GaSn11 (Cm)

The starting structure is that of Sn (I4_1/amd), with 1/12 of the Sn replaced by Ga in one ordered arrangement.

How was it computed?
VASP relaxed the cell in PBEsol, with PBE PAW potentials (Ga_d, Sn_d), a 450 eV cutoff, Gaussian smearing of 0.1 eV. A copy was also relaxed with the machine-learned potential MACE-MPA-0.

Computing times, on virtual CPUs of a shared server
Method | k-points | One run
PBEsol (VASP) | 6×6×5 | 3.1 min on 8 CPUs
MACE-MPA-0 | n/a | under 1 s on 1 CPU
One run is the wall time to compute the 12-atom cell from scratch, at fixed geometry with those k-points, plus any analysis of its bands, orbitals and charges, which differs between methods.

The density of states is a broadened average over interpolated bands, and can be 20% or more from the value at the Fermi level itself.

Where are the atoms?
data_GaSn11
_symmetry_space_group_name_H-M 'Cm'
_symmetry_Int_Tables_number 8
_cell_length_a 18.188
_cell_length_b 5.605
_cell_length_c 6.238
_cell_angle_alpha 90
_cell_angle_beta 99.65
_cell_angle_gamma 90
loop_
_atom_site_label
_atom_site_fract_x
_atom_site_fract_y
_atom_site_fract_z
Ga1 0.4998 0 0.6492
Sn1 0.8259 0 0.836
Sn2 0.995 0 0.9497
Sn3 0.1734 0 0.5099
Sn4 0.3435 0 0.6307
Sn5 0.8372 0 0.3408
Sn6 0.0049 0 0.466
Sn7 0.5003 0 0.1625
Sn8 0.6684 0 0.2912
Sn9 0.1634 0 0.0059
Sn10 0.3321 0 0.1234
Sn11 0.6561 0 0.7848

What does the calculation predict?
Method | Formation energy (eV/atom) | Volume per atom (Å³) | Bulk modulus (GPa) | Density of states within 0.4 eV of E_F (states/eV per atom)
PBEsol | −0.023 | 26.12 | n/a | 0.46
MACE-MPA-0 | 0.035 | 27.66 | 45 | n/a

It has no band gap in PBEsol, and the states at the Fermi level are mainly Sn p. The tight-binding model GFN1-xTB has no result, as it failed a test of convergence.

What is known of its stability?
At 0 K, MACE-MPA-0 finds no imaginary vibration in a supercell of 24 atoms.